Computed properties of La2PdNiBi2 (P-6m2)

La2PdNiBi2 was modelled from La2PdNiSb2 (P-6m2) by replacing Sb by Bi.

How was it computed?
PBEsol: plane-wave DFT (our DFT code), gave the structure
HSE06: hybrid DFT (our DFT code), relaxed for itself
PET-OMat-S: machine-learned potential, relaxed for itself

Computing times, on virtual CPUs of a shared AMD EPYC server
Method | k-points | One run
PBEsol (our DFT code) | 9×9×5 | 38 s on 1 CPU
r2SCAN (VASP) | 9×9×5 | not given
TM (VASP) | 9×9×5 | not given
HSE06 (our DFT code) | 7×7×4 | 64 s on 4 CPUs
PET-OMat-S | n/a | under 1 s on 1 CPU
One run is the wall time to compute the 6-atom cell from scratch, at fixed geometry with those k-points, plus any analysis of its bands, orbitals and charges, which differs between methods.

A machine-learned potential finds that this structure, once disturbed, distorts and gains at least 19 meV per atom. The properties listed below are for a state with no moment on Ni. HSE06 tends to make a metal's bands too wide and its moments too large, so a GGA is often nearer to measurement. The density of states is a broadened average over interpolated bands, and can be 20% or more from the value at the Fermi level itself.

Where are the atoms?
The crystal is hexagonal, P-6m2 (No. 187), with a = 4.616 Å, c = 8.105 Å. Its sites are Ni 1c (1/3, 2/3, 0); Pd 1f (2/3, 1/3, 1/2); Bi 1d (1/3, 2/3, 1/2), 1e (2/3, 1/3, 0); La 2g (0, 0, 0.248).

What does the calculation predict?
Property | Method and value
Formation energy (eV/atom) | PBEsol gives −0.758, HSE06 gives −0.972, PET-OMat-S gives −0.739
Volume per atom (Å³) | PBEsol gives 24.93, HSE06 gives 25.69, PET-OMat-S gives 26.16
Bulk modulus (GPa) | PBEsol gives 79, HSE06 gives 77, PET-OMat-S gives 69
Density of states at E_F (states/eV per atom) | PBEsol gives 0.53, HSE06 gives 0.38
Shear modulus (GPa) | PBEsol gives 26, HSE06 gives 30, PET-OMat-S gives 22
Debye temperature from elasticity (K) | PBEsol gives 189, HSE06 gives 202, PET-OMat-S gives 175

It has no band gap in PBEsol. It has none in HSE06 either.

What is known of its stability?
At 0 K, PBEsol finds it unstable, with imaginary vibration at the zone centre (down to 68i cm⁻¹).